Relaxed structures: MgZn3O4

A uniaxial stress strained MgZn3O4 along [1-100]. Positive strain is tensile. Indices refer to the conventional cell of the ordered crystal (R3m). On the cubic axes of the simpler crystal in which Mg and Zn aren't told apart, [1-100] is of the type <211>. The atoms and the rest of the lattice relaxed, so that the only stress is the imposed one.

MgZn3O4 (R3m), -1% uniaxial strain along [1-100], relaxed in PBEsol (VASP):
{"group": "Cm", "cell": {"a": 5.537, "b": 3.247, "c": 10.697, "beta": 100.53}, "sites": [["Mg", "2a", 0.2488, 0.5, 0.2479], ["O", "2a", 0.0632, 0.5, 0.6876], ["O", "2a", 0.0637, 0, 0.1889], ["O", "2a", 0.3123, 0.5, 0.4358], ["O", "2a", 0.3134, 0, 0.9379], ["Zn", "2a", 0, 0, 0.0015], ["Zn", "2a", 0.2494, 0, 0.7502], ["Zn", "2a", 0.4992, 0, 0.5002]]}

MgZn3O4 (R3m), -2% uniaxial strain along [1-100], relaxed in PBEsol (VASP):
{"group": "Cm", "cell": {"a": 5.481, "b": 3.266, "c": 10.732, "beta": 101.09}, "sites": [["Mg", "2a", 0.2486, 0.5, 0.2481], ["O", "2a", 0.0637, 0.5, 0.6874], ["O", "2a", 0.0646, 0, 0.1887], ["O", "2a", 0.3124, 0.5, 0.4355], ["O", "2a", 0.3141, 0, 0.9377], ["Zn", "2a", 0.2488, 0, 0.7505], ["Zn", "2a", 0.4982, 0, 0.5004], ["Zn", "2a", 0.4996, 0.5, 0.0017]]}

MgZn3O4 (R3m), -3% uniaxial strain along [1-100], relaxed in PBEsol (VASP):
{"group": "Cm", "cell": {"a": 5.426, "b": 3.286, "c": 10.766, "beta": 101.68}, "sites": [["Mg", "2a", 0.2485, 0.5, 0.2482], ["O", "2a", 0.0641, 0.5, 0.6872], ["O", "2a", 0.0656, 0, 0.1886], ["O", "2a", 0.3123, 0.5, 0.4353], ["O", "2a", 0.315, 0, 0.9376], ["Zn", "2a", 0.2481, 0, 0.7507], ["Zn", "2a", 0.4971, 0, 0.5005], ["Zn", "2a", 0.4994, 0.5, 0.0019]]}

MgZn3O4 (R3m), -3% uniaxial strain along [1-100], other dimensions held, relaxed in PBEsol (VASP):
{"group": "Cm", "cell": {"a": 5.425, "b": 3.229, "c": 10.652, "beta": 99.77}, "sites": [["Mg", "2a", 0.253, 0, 0.7515], ["O", "2a", 0.1842, 0.5, 0.0627], ["O", "2a", 0.1862, 0, 0.5651], ["O", "2a", 0.4351, 0.5, 0.8114], ["O", "2a", 0.4351, 0, 0.3132], ["Zn", "2a", 0.001, 0, 0.9976], ["Zn", "2a", 0.0029, 0.5, 0.4993], ["Zn", "2a", 0.2525, 0.5, 0.2491]]}
